Relaxed structures: CsAlCl4

In CsAlCl4, one Cl atom in 32 (site 1 of 3) was replaced by S or Te. All runs used one cell of 48 atoms, in which the atoms and the lattice relaxed.

CsAlCl4 (Pnma), relaxed in r2SCAN+D3(BJ)-ATM:
{"group": "Pnma", "cell": {"a": 11.641, "b": 7.024, "c": 9.321}, "sites": [["Al", "4c", 0.0718, 0.25, 0.6945], ["Cl", "4c", 0.0892, 0.75, 0.4157], ["Cl", "4c", 0.2159, 0.25, 0.5516], ["Cl", "8d", 0.0841, 0.004, 0.8305], ["Cs", "4c", 0.1803, 0.25, 0.1664]]}

CsAlCl4 (Pnma), relaxed in HISS:
{"group": "Pnma", "cell": {"a": 11.808, "b": 7.185, "c": 9.542}, "sites": [["Al", "4c", 0.0698, 0.25, 0.6945], ["Cl", "4c", 0.0912, 0.75, 0.4049], ["Cl", "4c", 0.2062, 0.25, 0.5481], ["Cl", "8d", 0.085, 0.0093, 0.8258], ["Cs", "4c", 0.1809, 0.25, 0.1627]]}

S substituting for Cl (site 1 of 3) in CsAlCl4 (Pnma), 1 in 32, spin-polarized, relaxed in HSE06:
48
Lattice="-0.0374 7.2757 9.7104 -0.0374 -7.2757 9.7104 11.848 -7.2757 -0.0464" pbc="T T T"
Cl 3.516 -1.89 0.403
Cl 10.753 -7.35 1.607
Al 5.083 -1.837 1.86
Cl 4.895 -3.565 3.134
Cs 8.075 -5.457 3.34
Cl 1.15 -1.686 3.79
Cl 9.492 -8.994 4.42
Cl 11.348 -5.457 5.201
S 2.989 1.819 5.77
Cs 3.702 -1.829 6.402
Cl 6.906 -7.193 6.543
Cl 6.906 -3.72 6.543
Cl 6.874 0.078 6.489
Al 0.734 -5.457 6.775
Al 1.003 1.819 6.774
Al 6.72 -5.457 7.805
Cl 0.97 -3.72 8.026
Cl 0.806 0.092 8.063
Cl 0.806 3.546 8.063
Cs 9.616 -9.172 8.153
Cs 9.616 -1.741 8.153
Cl 4.661 1.819 8.581
Cl 4.812 -5.457 8.758
Cl 8.349 -5.457 9.196
Cl 8.143 1.819 9.238
Cl 3.479 -1.748 10.113
Cl 6.99 -9.087 10.687
Cl 6.99 -1.827 10.687
Cl 10.716 -10.839 11.318
Cs 2.033 -5.457 11.288
Cs 2.057 1.819 11.253
Cl 10.764 -7.367 11.46
Cl 10.764 -3.547 11.46
Al 5.045 -1.801 11.57
Al 10.988 -9.155 12.637
Al 10.988 -1.758 12.637
Cl 4.808 -7.359 12.795
Cl 4.808 -3.555 12.795
Cl 4.858 -0.073 12.844
Cs 7.964 -5.457 12.935
Cl 1.112 -1.952 13.501
Cl 9.455 -9.195 14.13
Cl 2.239 1.819 15.001
Cl 10.585 -5.457 15.591
Cs 3.665 -1.809 16.113
Cl 6.837 -3.716 16.199
Al 6.591 -5.457 17.438
Cl 0.933 0.082 17.737

S substituting for Cl (site 1 of 3) in CsAlCl4 (Pnma), 1 in 32, spin-polarized, relaxed in PBEsol:
48
Lattice="-0.0418 7.072 9.4512 -0.0418 -7.072 9.4512 11.5445 -7.072 -0.0518" pbc="T T T"
Cl 3.448 -1.922 0.326
Cl 10.383 -7.081 1.497
Al 4.969 -1.799 1.827
Cl 4.771 -3.525 3.11
Cs 7.877 -5.304 3.342
Cl 1.209 -1.569 3.587
Cl 9.256 -8.734 4.358
Cl 11.202 -5.304 4.823
S 3.104 1.768 5.615
Cs 3.569 -1.788 6.196
Cl 6.693 0.022 6.216
Cl 6.687 -7.038 6.378
Cl 6.687 -3.569 6.378
Al 1.076 1.768 6.5
Al 0.679 -5.304 6.683
Al 6.547 -5.304 7.657
Cl 0.777 0.045 7.784
Cl 0.777 3.491 7.784
Cs 9.353 -8.935 7.939
Cl 0.966 -3.566 7.922
Cs 9.353 -1.672 7.939
Cl 4.375 1.768 8.207
Cl 4.693 -5.304 8.712
Cl 8.261 -5.304 8.947
Cl 7.798 1.768 9.05
Cl 3.407 -1.614 9.777
Cl 6.911 -8.794 10.475
Cl 6.911 -1.814 10.475
Cl 10.342 -10.599 10.948
Cs 2.001 1.768 10.915
Cl 10.475 -7.128 11.097
Cl 10.475 -3.48 11.097
Cs 1.882 -5.304 11.183
Al 4.928 -1.737 11.279
Al 10.699 -8.926 12.264
Al 10.699 -1.682 12.264
Cl 4.629 -7.12 12.495
Cs 7.728 -5.304 12.537
Cl 4.629 -3.488 12.495
Cl 4.729 -0.011 12.561
Cl 1.168 -1.967 13.038
Cl 9.214 -8.946 13.81
Cl 2.124 1.768 14.585
Cl 10.179 -5.304 15.316
Cs 3.527 -1.748 15.648
Cl 6.651 -3.558 15.668
Al 6.359 -5.304 16.884
Cl 0.924 0.03 17.373

S substituting for Cl (site 1 of 3) in CsAlCl4 (Pnma), 1 in 32, spin-polarized, relaxed in r2SCAN:
48
Lattice="-0.0466 7.1241 9.5008 -0.0466 -7.1241 9.5008 11.6826 -7.1241 -0.0573" pbc="T T T"
Cl 3.385 -1.843 0.409
Cl 10.588 -7.162 1.531
Al 4.991 -1.805 1.825
Cl 4.817 -3.534 3.098
Cs 7.959 -5.343 3.251
Cl 1.145 -1.656 3.737
Cl 9.303 -8.833 4.312
Cl 11.239 -5.343 4.95
S 3.037 1.781 5.632
Cs 3.652 -1.839 6.284
Cl 6.76 0.042 6.305
Cl 6.796 -7.075 6.37
Cl 6.796 -3.611 6.37
Al 1.027 1.781 6.574
Al 0.718 -5.343 6.658
Al 6.623 -5.343 7.64
Cl 0.95 -3.611 7.912
Cl 0.797 0.057 7.86
Cl 0.797 3.505 7.86
Cs 9.474 -8.989 7.957
Cs 9.474 -1.697 7.957
Cl 4.581 1.781 8.45
Cl 4.727 -5.343 8.625
Cl 8.284 -5.343 8.992
Cl 8.075 1.781 9.033
Cl 3.339 -1.719 9.909
Cl 6.871 -8.911 10.396
Cl 6.871 -1.775 10.396
Cl 10.542 -10.649 11.032
Cs 2.016 1.781 10.999
Cl 10.606 -7.184 11.144
Cs 1.976 -5.343 11.148
Cl 10.606 -3.502 11.144
Al 4.944 -1.757 11.326
Al 10.815 -8.96 12.342
Al 10.815 -1.726 12.342
Cl 4.744 -7.185 12.565
Cs 7.851 -5.343 12.645
Cl 4.744 -3.501 12.565
Cl 4.77 -0.028 12.599
Cl 1.099 -1.906 13.238
Cl 9.257 -8.977 13.813
Cl 2.227 1.781 14.683
Cl 10.396 -5.343 15.238
Cl 6.714 -3.604 15.806
Cs 3.606 -1.723 15.785
Al 6.487 -5.343 17.048
Cl 0.903 0.049 17.413

S substituting for Cl (site 1 of 3) in CsAlCl4 (Pnma), 1 in 32, spin-polarized, relaxed in r2SCAN+D3(BJ)-ATM:
48
Lattice="-0.0402 7.0651 9.3595 -0.0402 -7.0651 9.3595 11.5755 -7.0651 -0.0493" pbc="T T T"
Cl 3.243 -1.825 0.449
Cl 10.53 -7.104 1.505
Al 4.913 -1.789 1.786
Cl 4.802 -3.519 3.058
Cs 7.903 -5.299 3.195
Cl 1.102 -1.7 3.781
Cl 9.134 -8.763 4.225
Cl 11.169 -5.299 4.83
Cl 2.377 -5.299 5.137
S 3.074 1.766 5.581
Cs 3.64 -1.828 6.239
Cl 6.702 0.032 6.211
Cl 6.724 -7.025 6.268
Cl 6.724 -3.573 6.268
Al 0.75 -5.299 6.53
Al 1.04 1.766 6.467
Al 6.582 -5.299 7.543
Cl 0.79 0.046 7.747
Cl 0.79 3.487 7.747
Cs 9.403 -8.906 7.816
Cl 0.93 -3.573 7.795
Cs 9.403 -1.692 7.816
Cl 4.579 1.766 8.419
Cl 4.719 -5.299 8.589
Cl 8.287 -5.299 8.836
Cl 8.089 1.766 8.895
Cl 3.202 -1.708 9.809
Cl 6.747 -8.821 10.118
Cl 6.747 -1.776 10.118
Cl 10.49 -10.559 10.864
Cs 1.993 1.766 10.882
Cl 10.511 -7.107 10.961
Cs 1.97 -5.299 11.006
Cl 10.511 -3.491 10.961
Al 4.873 -1.743 11.146
Al 10.707 -8.868 12.176
Al 10.707 -1.73 12.176
Cl 4.715 -7.121 12.401
Cs 7.77 -5.299 12.435
Cl 4.715 -3.477 12.401
Cl 4.762 -0.014 12.417
Cl 1.062 -1.833 13.14
Cl 9.094 -8.9 13.584
Cl 10.373 -5.299 14.883
Cl 6.662 -3.565 15.571
Cs 3.599 -1.705 15.599
Al 6.462 -5.299 16.819
Cl 0.89 0.04 17.154

S substituting for Cl (site 1 of 3) in CsAlCl4 (Pnma), 1 in 32, spin-polarized, relaxed in HISS:
48
Lattice="-0.0393 7.2032 9.6197 -0.0393 -7.2032 9.6197 11.7293 -7.2032 -0.0488" pbc="T T T"
Cl 3.475 -1.861 0.389
Cl 10.638 -7.265 1.581
Al 5.033 -1.813 1.842
Cl 4.843 -3.536 3.106
Cs 7.99 -5.402 3.302
Cl 1.155 -1.639 3.76
Cl 9.395 -8.902 4.387
Cl 11.199 -5.402 5.148
S 2.956 1.801 5.696
Cs 3.668 -1.816 6.339
Cl 6.796 0.068 6.428
Cl 6.835 -7.131 6.475
Cl 6.835 -3.674 6.475
Al 0.716 -5.402 6.708
Al 0.98 1.801 6.701
Al 6.648 -5.402 7.731
Cl 0.958 -3.673 7.951
Cl 0.798 0.081 7.983
Cl 0.798 3.52 7.983
Cs 9.516 -9.086 8.076
Cs 9.516 -1.719 8.076
Cl 4.612 1.801 8.535
Cl 4.743 -5.402 8.672
Cl 8.264 -5.402 9.12
Cl 8.082 1.801 9.155
Cl 3.436 -1.741 10.009
Cl 6.932 -8.991 10.585
Cl 6.932 -1.814 10.585
Cs 2.045 1.801 11.131
Cl 10.599 -10.743 11.201
Cs 2.01 -5.402 11.17
Cl 10.669 -7.287 11.354
Cl 10.669 -3.518 11.354
Al 4.994 -1.788 11.462
Al 10.881 -9.073 12.519
Al 10.881 -1.731 12.519
Cl 4.759 -7.273 12.683
Cl 4.759 -3.531 12.683
Cl 4.804 -0.065 12.726
Cs 7.889 -5.402 12.816
Cl 1.116 -1.963 13.38
Cl 9.356 -9.106 14.007
Cl 2.201 1.801 14.839
Cl 10.448 -5.402 15.449
Cl 6.757 -3.67 16.048
Cs 3.629 -1.785 15.958
Al 6.521 -5.402 17.284
Cl 0.919 0.072 17.571

Te substituting for Cl (site 1 of 3) in CsAlCl4 (Pnma), 1 in 32, spin-polarized, relaxed in HSE06:
48
Lattice="-0.1013 7.2829 9.8337 -0.1013 -7.2829 9.8337 11.9029 -7.2829 -0.1254" pbc="T T T"
Cl 3.547 -1.877 0.371
Cl 10.906 -7.35 1.62
Al 5.141 -1.899 1.801
Cs 8.093 -5.462 3.178
Cl 4.851 -3.555 3.152
Cl 1.104 -1.839 3.904
Cl 9.492 -9.012 4.362
Te 2.85 1.821 5.625
Cl 10.851 -5.462 5.758
Cl 6.954 -7.201 6.53
Cl 6.954 -3.723 6.53
Cs 3.716 -2.005 6.493
Cl 6.847 0.08 6.533
Al 0.678 -5.462 6.842
Al 0.725 1.821 7.081
Al 6.692 -5.462 7.771
Cl 0.906 -3.727 8.098
Cs 9.608 -9.15 8.186
Cs 9.608 -1.774 8.186
Cl 0.735 0.087 8.379
Cl 0.735 3.554 8.379
Cl 4.694 -5.462 8.547
Cl 4.757 1.821 8.752
Cl 8.168 -5.462 9.314
Cl 3.446 -1.764 10.205
Cl 6.958 -9.378 10.717
Cl 6.958 -1.546 10.717
Cs 2.141 -5.462 11.194
Cs 1.951 1.821 11.44
Cl 10.805 -10.857 11.454
Cl 10.681 -7.378 11.518
Cl 10.681 -3.547 11.518
Al 5.04 -1.742 11.635
Al 10.958 -9.131 12.737
Al 10.958 -1.793 12.737
Cl 4.947 -7.358 12.767
Cl 4.947 -3.566 12.767
Cl 4.75 -0.087 12.986
Cs 8.005 -5.462 13.124
Cl 1.002 -1.803 13.737
Cl 9.391 -9.196 14.196
Cl 2.132 1.821 15.203
Cl 10.529 -5.462 15.689
Cs 3.615 -1.636 16.327
Cl 6.746 -3.722 16.367
Al 6.569 -5.462 17.624
Cl 0.804 0.085 17.932
Cl 8.186 -5.462 19.03

Te substituting for Cl (site 1 of 3) in CsAlCl4 (Pnma), 1 in 32, spin-polarized, relaxed in PBEsol:
48
Lattice="-0.1065 7.0661 9.6064 -0.1065 -7.0661 9.6064 11.5872 -7.0661 -0.1321" pbc="T T T"
Cl 10.511 -7.068 1.487
Al 5.033 -1.853 1.799
Cl 4.68 -3.51 3.139
Cs 7.853 -5.3 3.151
Cl 1.219 -1.606 3.669
Cl 9.307 -8.76 4.328
Cl 10.567 -5.3 5.518
Te 2.92 1.767 5.515
Cl 6.786 -7.037 6.327
Cl 6.786 -3.562 6.327
Cs 3.582 -1.979 6.305
Cl 6.655 0.02 6.299
Al 0.59 -5.3 6.761
Al 0.747 1.767 6.875
Al 6.477 -5.3 7.565
Cs 9.332 -8.906 8.016
Cl 0.901 -3.563 7.999
Cs 9.332 -1.693 8.016
Cl 0.717 0.033 8.186
Cl 0.717 3.5 8.186
Cl 4.445 -5.3 8.259
Cl 4.453 1.767 8.41
Cl 7.947 1.767 9.044
Cl 7.909 -5.3 9.154
Cl 3.4 -8.911 9.901
Cl 3.4 -1.688 9.901
Cl 6.903 -9.118 10.605
Cl 6.903 -1.481 10.605
Cs 2.028 -5.3 11.041
Cl 10.405 -10.598 11.093
Cs 1.921 1.767 11.096
Cl 10.433 -7.116 11.216
Cl 10.433 -3.483 11.216
Al 4.927 -1.68 11.405
Al 10.694 -8.902 12.398
Al 10.694 -1.697 12.398
Cl 4.781 -7.093 12.531
Cl 4.781 -3.506 12.531
Cl 4.574 -0.023 12.746
Cs 7.816 -5.3 12.831
Cl 1.112 -1.927 13.275
Cl 9.2 -8.905 13.934
Cl 1.92 1.767 14.775
Cl 10.051 -5.3 15.533
Cl 6.549 -3.553 15.905
Cs 3.475 -1.554 15.911
Al 6.32 -5.3 17.144
Cl 0.794 0.03 17.606

Te substituting for Cl (site 1 of 3) in CsAlCl4 (Pnma), 1 in 32, spin-polarized, relaxed in r2SCAN:
48
Lattice="-0.0917 7.1442 9.6144 -0.0917 -7.1442 9.6144 11.7268 -7.1442 -0.1128" pbc="T T T"
Cl 3.414 -1.843 0.392
Cl 10.761 -7.184 1.58
Al 5.054 -1.885 1.771
Cs 7.965 -5.358 3.095
Cl 4.781 -3.533 3.132
Cl 1.076 -1.87 3.872
Cl 9.271 -8.877 4.261
Cl 2.296 -5.358 5.265
Te 2.859 1.786 5.462
Cl 10.651 -5.358 5.613
Cl 6.866 -7.092 6.344
Cl 6.866 -3.625 6.344
Cs 3.677 -1.984 6.38
Cl 6.737 0.049 6.371
Al 0.704 -5.358 6.7
Al 0.723 1.786 6.898
Al 6.614 -5.358 7.592
Cs 9.484 -8.977 7.985
Cl 0.903 -3.626 7.963
Cs 9.484 -1.739 7.985
Cl 0.759 0.05 8.189
Cl 0.759 3.522 8.189
Cl 4.624 -5.358 8.399
Cl 4.698 1.786 8.648
Cl 8.11 -5.358 9.117
Cl 3.322 -1.729 10.006
Cl 6.854 -9.242 10.412
Cl 6.854 -1.475 10.412
Cs 2.122 -5.358 11.001
Cl 10.67 -10.677 11.194
Cl 10.516 -7.205 11.199
Cl 10.516 -3.512 11.199
Cs 1.928 1.786 11.208
Al 4.962 -1.687 11.386
Al 10.784 -8.932 12.454
Cl 4.909 -7.208 12.521
Cl 4.909 -3.508 12.521
Al 10.784 -1.784 12.454
Cl 4.689 -0.039 12.746
Cs 7.902 -5.358 12.841
Cl 0.985 -1.702 13.487
Cl 9.18 -8.983 13.875
Cl 10.409 -5.358 15.291
Cl 6.645 -3.621 15.985
Cs 3.585 -1.588 15.995
Al 6.499 -5.358 17.25
Cl 0.811 0.054 17.578
Cl 8.161 -5.358 18.605

Te substituting for Cl (site 1 of 3) in CsAlCl4 (Pnma), 1 in 32, spin-polarized, relaxed in r2SCAN+D3(BJ)-ATM:
48
Lattice="-0.0853 7.0861 9.431 -0.0853 -7.0861 9.431 11.6458 -7.0861 -0.1035" pbc="T T T"
Cl 3.257 -1.851 0.441
Cl 10.672 -7.119 1.53
Al 4.977 -1.871 1.718
Cs 7.893 -5.315 3.015
Cl 4.777 -3.509 3.098
Cl 1.012 -1.756 3.951
Cl 2.341 -5.315 5.168
Cl 10.695 -5.315 5.278
Te 3.006 1.772 5.427
Cl 6.818 -7.041 6.234
Cl 6.818 -3.588 6.234
Cl 6.69 0.039 6.243
Cs 3.676 -1.979 6.317
Al 0.72 -5.315 6.569
Al 0.762 1.772 6.673
Al 6.604 -5.315 7.493
Cs 9.436 -8.919 7.808
Cl 0.897 -3.589 7.837
Cs 9.436 -1.71 7.808
Cl 0.721 0.042 7.97
Cl 0.721 3.501 7.97
Cl 4.65 -5.315 8.378
Cl 4.73 1.772 8.602
Cl 8.173 -5.315 8.943
Cl 3.172 -1.692 9.872
Cl 6.721 -9.156 10.063
Cl 6.721 -1.474 10.063
Cs 2.057 -5.315 10.878
Cl 10.587 -10.596 10.961
Cl 10.529 -7.135 11.012
Cl 10.529 -3.495 11.012
Cs 1.951 1.772 10.972
Al 4.892 -1.673 11.149
Al 10.698 -8.88 12.255
Cl 4.891 -7.133 12.272
Cl 4.891 -3.497 12.272
Al 10.698 -1.749 12.255
Cl 4.692 -0.034 12.529
Cs 7.863 -5.315 12.564
Cl 0.927 -1.788 13.382
Cl 9.017 -8.902 13.583
Cl 9.017 -1.727 13.583
Cl 10.372 -5.315 14.944
Cl 6.605 -3.582 15.674
Cs 3.591 -1.564 15.748
Al 6.494 -5.315 16.943
Cl 0.811 0.046 17.269
Cl 8.2 -5.315 18.241

Te substituting for Cl (site 1 of 3) in CsAlCl4 (Pnma), 1 in 32, spin-polarized, relaxed in HISS:
48
Lattice="-0.1003 7.2227 9.7356 -0.1003 -7.2227 9.7356 11.7811 -7.2227 -0.1242" pbc="T T T"
Cl 3.5 -1.865 0.357
Cl 10.79 -7.286 1.596
Al 5.088 -1.886 1.78
Cs 8.01 -5.417 3.142
Cl 4.801 -3.533 3.125
Cl 1.101 -1.809 3.881
Cl 9.382 -8.939 4.326
Te 2.85 1.806 5.571
Cl 10.738 -5.417 5.672
Cs 3.68 -1.998 6.426
Cl 6.884 -7.148 6.462
Cl 6.884 -3.686 6.462
Cl 6.765 0.073 6.472
Al 0.671 -5.417 6.773
Al 0.719 1.806 7
Al 6.623 -5.417 7.695
Cl 0.899 -3.69 8.022
Cs 9.507 -9.085 8.101
Cs 9.507 -1.749 8.101
Cl 0.721 0.081 8.291
Cl 0.721 3.531 8.291
Cl 4.633 -5.417 8.465
Cl 4.707 1.806 8.703
Cl 8.092 -5.417 9.232
Cl 3.4 -1.747 10.093
Cl 6.898 -9.305 10.6
Cl 6.898 -1.53 10.6
Cs 2.113 -5.417 11.085
Cl 10.69 -10.771 11.331
Cs 1.934 1.806 11.316
Cl 10.581 -7.308 11.405
Cl 10.581 -3.526 11.405
Al 4.988 -1.725 11.515
Al 10.845 -9.058 12.614
Cl 4.895 -7.292 12.638
Cl 4.895 -3.543 12.638
Al 10.845 -1.776 12.614
Cl 4.701 -0.078 12.86
Cs 7.921 -5.417 12.992
Cl 1.001 -1.803 13.616
Cl 9.282 -9.118 14.061
Cl 2.117 1.806 15.04
Cl 10.41 -5.417 15.528
Cl 6.665 -3.685 16.207
Cs 3.579 -1.613 16.161
Al 6.499 -5.417 17.459
Cl 0.798 0.079 17.758
Cl 8.122 -5.417 18.843
